Relaxed structures: HfC

In HfC, a fraction x of the Hf atoms was replaced by V. Every composition used one cell of 6 atoms with 3 of these sites, and the atoms and the lattice relaxed.

HfC (Immm), relaxed in PBEsol (GPAW):
{"group": "Immm", "cell": {"a": 3.264, "b": 3.265, "c": 4.616}, "sites": [["C", "2c", 0, 0, 0.5], ["Hf", "2a", 0, 0, 0]]}
